Relaxed structures: LiBC4N4

In LiBC4N4, every B atom was replaced by Al or Ga. Each began in the structure of LiBC4N4, and the atoms and the lattice relaxed within its symmetry.

LiBC4N4 (P-43m), relaxed in PBEsol (VASP):
{"group": "P-43m", "cell": {"a": 5.498}, "sites": [["B", "1b", 0.5, 0.5, 0.5], ["C", "4e", 0.334, 0.334, 0.334], ["Li", "1a", 0, 0, 0], ["N", "4e", 0.2121, 0.2121, 0.2121]]}

LiBC4N4 (P-43m), relaxed in AM05 (ABINIT):
{"group": "P-43m", "cell": {"a": 5.544}, "sites": [["B", "1b", 0.5, 0.5, 0.5], ["C", "4e", 0.335, 0.335, 0.335], ["Li", "1a", 0, 0, 0], ["N", "4e", 0.2142, 0.2142, 0.2142]]}

LiBC4N4 (P-43m), relaxed in r2SCAN (VASP):
{"group": "P-43m", "cell": {"a": 5.484}, "sites": [["B", "1b", 0.5, 0.5, 0.5], ["C", "4e", 0.3333, 0.3333, 0.3333], ["Li", "1a", 0, 0, 0], ["N", "4e", 0.2117, 0.2117, 0.2117]]}

LiBC4N4 (P-43m), relaxed in SCAN+rVV10 (VASP):
{"group": "P-43m", "cell": {"a": 5.448}, "sites": [["B", "1b", 0.5, 0.5, 0.5], ["C", "4e", 0.3328, 0.3328, 0.3328], ["Li", "1a", 0, 0, 0], ["N", "4e", 0.2106, 0.2106, 0.2106]]}

LiBC4N4 (P-43m), relaxed in HSE06 (VASP):
{"group": "P-43m", "cell": {"a": 5.504}, "sites": [["B", "1b", 0.5, 0.5, 0.5], ["C", "4e", 0.3338, 0.3338, 0.3338], ["Li", "1a", 0, 0, 0], ["N", "4e", 0.2131, 0.2131, 0.2131]]}

LiBC4N4 (P-43m), relaxed in WC (SIESTA):
{"group": "P-43m", "cell": {"a": 5.545}, "sites": [["B", "1b", 0.5, 0.5, 0.5], ["C", "4e", 0.3336, 0.3336, 0.3336], ["Li", "1a", 0, 0, 0], ["N", "4e", 0.2104, 0.2104, 0.2104]]}

LiAlC4N4 (P-43m), relaxed in r2SCAN (VASP):
{"group": "P-43m", "cell": {"a": 5.923}, "sites": [["Al", "1b", 0.5, 0.5, 0.5], ["C", "4e", 0.309, 0.309, 0.309], ["Li", "1a", 0, 0, 0], ["N", "4e", 0.1961, 0.1961, 0.1961]]}

LiAlC4N4 (P-43m), relaxed in SCAN+rVV10 (VASP):
{"group": "P-43m", "cell": {"a": 5.887}, "sites": [["Al", "1b", 0.5, 0.5, 0.5], ["C", "4e", 0.3083, 0.3083, 0.3083], ["Li", "1a", 0, 0, 0], ["N", "4e", 0.195, 0.195, 0.195]]}

LiAlC4N4 (P-43m), relaxed in HSE06 (VASP):
{"group": "P-43m", "cell": {"a": 5.941}, "sites": [["Al", "1b", 0.5, 0.5, 0.5], ["C", "4e", 0.3092, 0.3092, 0.3092], ["Li", "1a", 0, 0, 0], ["N", "4e", 0.1971, 0.1971, 0.1971]]}

LiAlC4N4 (P-43m), relaxed in WC (SIESTA):
{"group": "P-43m", "cell": {"a": 5.975}, "sites": [["Al", "1b", 0.5, 0.5, 0.5], ["C", "4e", 0.3094, 0.3094, 0.3094], ["Li", "1a", 0, 0, 0], ["N", "4e", 0.1947, 0.1947, 0.1947]]}

LiGaC4N4 (P-43m), relaxed in AM05 (ABINIT):
{"group": "P-43m", "cell": {"a": 5.969}, "sites": [["C", "4e", 0.3109, 0.3109, 0.3109], ["Ga", "1b", 0.5, 0.5, 0.5], ["Li", "1a", 0, 0, 0], ["N", "4e", 0.1986, 0.1986, 0.1986]]}

LiGaC4N4 (P-43m), relaxed in r2SCAN (VASP):
{"group": "P-43m", "cell": {"a": 5.914}, "sites": [["C", "4e", 0.3093, 0.3093, 0.3093], ["Ga", "1b", 0.5, 0.5, 0.5], ["Li", "1a", 0, 0, 0], ["N", "4e", 0.1964, 0.1964, 0.1964]]}

LiGaC4N4 (P-43m), relaxed in SCAN+rVV10 (VASP):
{"group": "P-43m", "cell": {"a": 5.879}, "sites": [["C", "4e", 0.3089, 0.3089, 0.3089], ["Ga", "1b", 0.5, 0.5, 0.5], ["Li", "1a", 0, 0, 0], ["N", "4e", 0.1955, 0.1955, 0.1955]]}

LiGaC4N4 (P-43m), relaxed in HSE06 (VASP):
{"group": "P-43m", "cell": {"a": 5.934}, "sites": [["C", "4e", 0.3095, 0.3095, 0.3095], ["Ga", "1b", 0.5, 0.5, 0.5], ["Li", "1a", 0, 0, 0], ["N", "4e", 0.1973, 0.1973, 0.1973]]}

LiGaC4N4 (P-43m), relaxed in WC (SIESTA):
{"group": "P-43m", "cell": {"a": 5.953}, "sites": [["C", "4e", 0.3101, 0.3101, 0.3101], ["Ga", "1b", 0.5, 0.5, 0.5], ["Li", "1a", 0, 0, 0], ["N", "4e", 0.1952, 0.1952, 0.1952]]}
